Relaxed structures from a DFT study of C on B's site in BN (F-43m); C relaxed off the site

They can include metastable forms, forms that only their symmetry keeps from distorting, and reference structures, such as a clean host or a free molecule. Many lattices were held, and may come from another functional.

A supercell with the defect (31 B, 1 C and 32 N atoms, charge -1), relaxed in r2SCAN:
64
Lattice="0 7.2267 0 -7.2267 0 0 0 0 7.2267" pbc="T T T"
B -3.63 -0.001 -0.001
B -5.439 1.795 0.041
B -1.791 1.794 0.015
B -3.62 3.605 0.004
B -5.404 5.426 0.018
B -1.872 5.374 0.013
N -2.704 0.902 0.902
N -4.496 2.725 0.905
N -0.895 2.703 0.904
N -6.32 4.519 0.9
N -2.734 4.503 0.914
N -4.512 6.328 0.915
N -0.926 6.294 0.859
N -6.244 0.983 0.983
B -5.439 0.041 1.794
B -1.791 0.015 1.794
B -7.175 1.794 1.793
B -3.61 1.812 1.812
B -5.41 3.613 1.815
B -1.798 3.608 1.808
B -7.211 5.425 1.799
B -3.62 5.422 1.813
N -4.496 0.905 2.725
N -0.895 0.904 2.703
N -6.316 2.72 2.72
N -2.698 2.711 2.711
N -4.505 4.523 2.706
N -0.899 4.523 2.699
N -6.331 6.326 2.706
N -2.7 6.323 2.697
B -3.62 0.004 3.605
B -5.41 1.815 3.613
B -1.798 1.808 3.608
B -7.188 3.63 3.63
B -3.612 3.614 3.614
B -5.446 5.397 3.629
B -1.8 5.418 3.604
B -0.004 7.221 3.604
N -6.32 0.9 4.519
N -2.734 0.915 4.503
N -4.505 2.706 4.523
N -0.899 2.699 4.523
N -6.284 4.473 4.472
N -2.708 4.514 4.514
N -4.523 6.323 4.515
N -0.949 6.355 4.49
B -5.404 0.018 5.426
B -1.872 0.013 5.374
B -7.211 1.799 5.425
B -3.62 1.813 5.422
B -5.446 3.629 5.397
B -1.8 3.604 5.418
B -3.634 5.416 5.416
B -0.257 5.688 5.688
N -4.512 0.915 6.328
N -0.926 0.859 6.294
N -6.331 2.706 6.326
N -2.7 2.697 6.323
N -4.523 4.515 6.322
N -6.252 6.342 6.341
N -2.75 6.317 6.317
N -0.949 4.49 6.355
C -0.336 6.827 6.827
B -0.004 3.604 7.221

A supercell with the defect (107 B, 1 C and 108 N atoms, charge -1), relaxed in r2SCAN:
216
Lattice="0 10.84 0 -10.84 0 0 0 0 10.84" pbc="T T T"
B -7.229 0.005 0.005
B -9.043 1.796 0.048
B -5.424 1.809 0.003
B -1.79 1.792 0.015
B -10.838 3.605 0.001
B -7.225 3.62 0.008
B -3.609 3.608 0.001
B -5.422 5.418 0
B -9.015 9.045 0.016
B -5.428 9.032 -0.001
B -1.878 8.985 0.012
N -6.321 0.909 0.909
N -2.708 0.9 0.9
N -8.105 2.737 0.912
N -4.514 2.71 0.905
N -0.896 2.704 0.903
N -9.936 4.517 0.904
N -6.317 4.523 0.905
N -2.708 4.512 0.904
N -8.131 6.326 0.902
N -4.523 6.316 0.904
N -0.907 6.32 0.905
N -9.935 8.136 0.898
N -6.326 8.13 0.904
N -2.75 8.11 0.916
N -8.119 9.945 0.915
N -4.525 9.937 0.907
N -0.93 9.907 0.859
N -9.851 0.991 0.992
B -9.043 0.048 1.796
B -5.424 0.003 1.809
B -1.79 0.015 1.792
B -10.789 1.796 1.796
B -7.224 1.816 1.816
B -3.61 1.807 1.807
B -9.025 3.618 1.814
B -5.417 3.616 1.809
B -1.796 3.607 1.804
B -7.225 5.424 1.807
B -3.612 5.417 1.806
B 0.001 5.418 1.805
B -9.033 7.23 1.804
B -5.424 7.227 1.806
B -1.812 7.222 1.806
B -10.825 9.044 1.792
B -7.228 9.043 1.81
B -3.626 9.031 1.811
N -8.104 0.912 2.737
N -4.514 0.904 2.71
N -0.896 0.902 2.705
N -9.928 2.736 2.736
N -6.314 2.716 2.717
N -2.706 2.708 2.709
N -8.123 4.525 2.715
N -4.513 4.517 2.711
N -0.901 4.516 2.711
N -9.936 6.326 2.708
N -6.322 6.325 2.71
N -2.71 6.32 2.711
N -8.13 8.133 2.71
N -4.521 8.13 2.714
N -0.905 8.137 2.697
N -9.939 9.944 2.704
N -6.321 9.939 2.716
N -2.702 9.936 2.697
B -10.838 0.001 3.605
B -7.225 0.008 3.62
B -3.609 0.001 3.608
B -9.025 1.814 3.618
B -5.417 1.809 3.616
B -1.796 1.804 3.607
B -10.829 3.617 3.617
B -7.222 3.617 3.617
B -3.608 3.613 3.613
B -9.03 5.423 3.615
B -5.417 5.421 3.614
B -1.803 5.419 3.612
B -10.838 7.231 3.609
B -7.227 7.229 3.612
B -3.613 7.226 3.613
B -9.037 9.041 3.608
B -5.422 9.034 3.614
B -1.803 9.036 3.607
N -9.936 0.904 4.518
N -6.317 0.905 4.523
N -2.709 0.903 4.513
N -8.123 2.714 4.525
N -4.513 2.711 4.517
N -0.901 2.71 4.517
N -9.934 4.52 4.52
N -6.318 4.518 4.518
N -2.707 4.516 4.516
N -8.126 6.323 4.514
N -4.514 6.322 4.516
N -0.902 6.324 4.512
N -9.938 8.131 4.513
N -6.321 8.13 4.513
N -2.709 8.13 4.512
N -8.131 9.937 4.517
N -4.515 9.936 4.512
N -0.905 9.937 4.514
B -5.422 0 5.418
B -7.225 1.807 5.424
B -3.612 1.806 5.417
B 0.001 1.805 5.418
B -9.03 3.615 5.423
B -5.417 3.614 5.421
B -1.803 3.612 5.419
B -10.832 5.42 5.42
B -7.225 5.42 5.42
B -3.61 5.42 5.42
B -9.031 7.225 5.42
B -5.42 7.226 5.418
B -1.8 7.228 5.421
B -7.231 9.029 5.418
B -3.614 9.033 5.415
B -0.002 9.032 5.423
B -9.038 10.835 5.424
B -1.807 10.838 5.416
N -8.131 0.902 6.326
N -4.523 0.903 6.317
N -0.907 0.905 6.321
N -9.936 2.708 6.326
N -6.322 2.71 6.326
N -2.71 2.711 6.321
N -8.126 4.513 6.324
N -4.514 4.515 6.323
N -0.902 4.512 6.324
N -9.935 6.308 6.308
N -6.32 6.32 6.32
N -2.709 6.321 6.322
N -8.118 8.127 6.309
N -4.519 8.128 6.319
N -0.904 8.129 6.32
N -9.943 9.933 6.326
N -6.326 9.935 6.32
N -2.719 9.935 6.315
B -9.033 1.804 7.23
B -5.424 1.806 7.227
B -1.812 1.806 7.222
B -10.838 3.609 7.231
B -7.227 3.612 7.229
B -3.613 3.613 7.227
B -9.031 5.42 7.225
B -5.42 5.418 7.226
B -1.8 5.421 7.228
B -10.811 7.239 7.239
B -7.231 7.222 7.223
B -3.614 7.224 7.224
B -9.055 9.002 7.245
B -5.429 9.03 7.222
B -1.807 9.028 7.219
B -7.234 10.834 7.23
B -3.631 10.839 7.212
B -0.007 10.831 7.225
N -9.935 0.898 8.136
N -6.326 0.904 8.13
N -2.75 0.916 8.11
N -8.13 2.709 8.133
N -4.521 2.713 8.13
N -0.905 2.696 8.138
N -9.938 4.513 8.131
N -6.321 4.513 8.13
N -2.709 4.511 8.13
N -8.118 6.309 8.127
N -4.519 6.319 8.128
N -0.904 6.32 8.129
N -9.893 8.073 8.074
N -6.328 8.127 8.127
N -2.717 8.126 8.126
N -8.133 9.935 8.136
N -4.529 9.933 8.122
N -0.956 9.968 8.102
B -9.016 0.016 9.045
B -5.428 -0.001 9.032
B -1.878 0.012 8.986
B -10.825 1.792 9.044
B -7.228 1.809 9.043
B -3.626 1.811 9.03
B -9.037 3.608 9.041
B -5.422 3.614 9.034
B -1.803 3.607 9.036
B -7.231 5.418 9.029
B -3.614 5.415 9.033
B -0.001 5.423 9.032
B -9.055 7.244 9.002
B -5.429 7.222 9.03
B -1.807 7.219 9.028
B -7.234 9.034 9.034
B -3.635 9.026 9.026
B -0.264 9.304 9.304
N -8.119 0.914 9.945
N -4.525 0.907 9.937
N -0.93 0.859 9.907
N -9.939 2.703 9.944
N -6.321 2.715 9.939
N -2.702 2.697 9.937
N -8.131 4.517 9.938
N -4.515 4.512 9.937
N -0.905 4.513 9.937
N -9.943 6.325 9.933
N -6.326 6.32 9.936
N -2.719 6.315 9.935
N -8.132 8.136 9.935
N -4.529 8.121 9.934
N -6.323 9.937 9.937
N -2.759 9.928 9.929
N -0.955 8.102 9.968
N -9.87 9.955 9.956
C -0.339 10.442 10.441
B -9.038 5.424 10.835
B -1.807 5.416 10.838
B -7.234 7.23 10.834
B -3.631 7.212 10.839
B -0.007 7.225 10.831
B -3.63 10.836 10.836

A supercell with the defect (31 B, 1 C and 32 N atoms, charge -1), relaxed in HSE06 with r2SCAN's correction to the forces for the k-mesh:
64
Lattice="0 7.1949 0 -7.1949 0 0 0 0 7.1949" pbc="T T T"
B -5.414 1.788 0.038
B -1.784 1.785 0.013
B -3.605 3.589 0.001
B -5.383 5.402 0.017
B -1.862 5.352 0.01
N -2.695 0.896 0.898
N -4.48 2.711 0.902
N -0.895 2.689 0.901
N -6.295 4.497 0.897
N -2.725 4.481 0.911
N -4.496 6.298 0.912
N -0.922 6.266 0.854
N -6.221 0.975 0.978
B -5.414 0.039 1.787
B -1.784 0.014 1.784
B -7.147 1.787 1.786
B -3.596 1.803 1.802
B -5.388 3.597 1.805
B -1.792 3.592 1.798
B -7.181 5.402 1.789
B -3.605 5.398 1.803
N -4.48 0.899 2.714
N -0.895 0.899 2.692
N -6.292 2.706 2.709
N -2.691 2.697 2.7
N -4.489 4.501 2.695
N -0.898 4.501 2.687
N -6.305 6.297 2.695
N -2.691 6.293 2.685
B -3.605 0.003 3.588
B -5.388 1.806 3.596
B -1.792 1.799 3.591
B -7.161 3.613 3.612
B -3.598 3.598 3.597
B -5.423 5.374 3.611
B -1.794 5.394 3.586
B -0.005 7.19 3.586
N -6.295 0.894 4.5
N -2.725 0.908 4.484
N -4.489 2.693 4.504
N -0.898 2.685 4.503
N -6.263 4.453 4.456
N -2.699 4.492 4.495
N -4.506 6.293 4.496
N -0.947 6.325 4.469
B -5.383 0.018 5.401
B -1.862 0.011 5.351
B -7.181 1.79 5.4
B -3.605 1.804 5.397
B -5.423 3.612 5.373
B -1.794 3.587 5.392
B -3.619 5.392 5.39
B -0.255 5.658 5.657
N -4.496 0.909 6.301
N -0.923 0.851 6.269
N -6.305 2.692 6.299
N -2.691 2.682 6.296
N -4.506 4.493 6.295
N -0.947 4.466 6.327
N -6.233 6.313 6.316
N -2.74 6.287 6.29
C -0.336 6.799 6.797
B -3.614 0 7.193
B -0.005 3.587 7.189

A supercell with the defect (31 B, 1 C and 32 N atoms, charge -1), relaxed in PBEsol with r2SCAN's correction to the forces for the k-mesh:
64
Lattice="0 7.2134 0 -7.2134 0 0 0 0 7.2134" pbc="T T T"
B -5.429 1.792 0.037
B -1.788 1.79 0.012
B -3.614 3.599 0.002
B -5.395 5.417 0.017
B -1.863 5.368 0.006
N -2.702 0.898 0.901
N -4.493 2.718 0.905
N -0.898 2.696 0.904
N -6.312 4.509 0.9
N -2.732 4.493 0.913
N -4.507 6.315 0.915
N -0.923 6.283 0.856
N -6.241 0.975 0.978
B -5.429 0.038 1.791
B -1.787 0.014 1.789
B -7.168 1.792 1.791
B -3.605 1.808 1.807
B -5.403 3.607 1.81
B -1.798 3.602 1.802
B -7.201 5.416 1.794
B -3.615 5.413 1.808
N -4.493 0.902 2.721
N -0.898 0.902 2.699
N -6.31 2.714 2.717
N -2.699 2.705 2.707
N -4.503 4.513 2.705
N -0.902 4.512 2.694
N -6.321 6.313 2.702
N -2.699 6.31 2.692
B -3.614 0.003 3.597
B -5.403 1.812 3.605
B -1.798 1.803 3.6
B -7.184 3.622 3.621
B -3.608 3.608 3.606
B -5.437 5.392 3.62
B -1.799 5.408 3.594
B -0.006 7.209 3.595
N -6.312 0.897 4.511
N -2.732 0.91 4.496
N -4.503 2.702 4.516
N -0.902 2.692 4.515
N -6.289 4.472 4.475
N -2.707 4.504 4.507
N -4.518 6.309 4.508
N -0.948 6.339 4.478
B -5.395 0.018 5.415
B -1.862 0.007 5.368
B -7.201 1.795 5.415
B -3.615 1.809 5.411
B -5.437 3.622 5.39
B -1.799 3.595 5.407
B -3.627 5.406 5.404
B -0.232 5.65 5.649
N -4.507 0.912 6.318
N -0.924 0.854 6.285
N -6.321 2.699 6.316
N -2.699 2.689 6.313
N -4.518 4.505 6.312
N -0.948 4.475 6.342
N -6.247 6.328 6.332
N -2.747 6.303 6.306
C -0.33 6.822 6.82
B -3.623 0 7.212
B -0.006 3.596 7.208
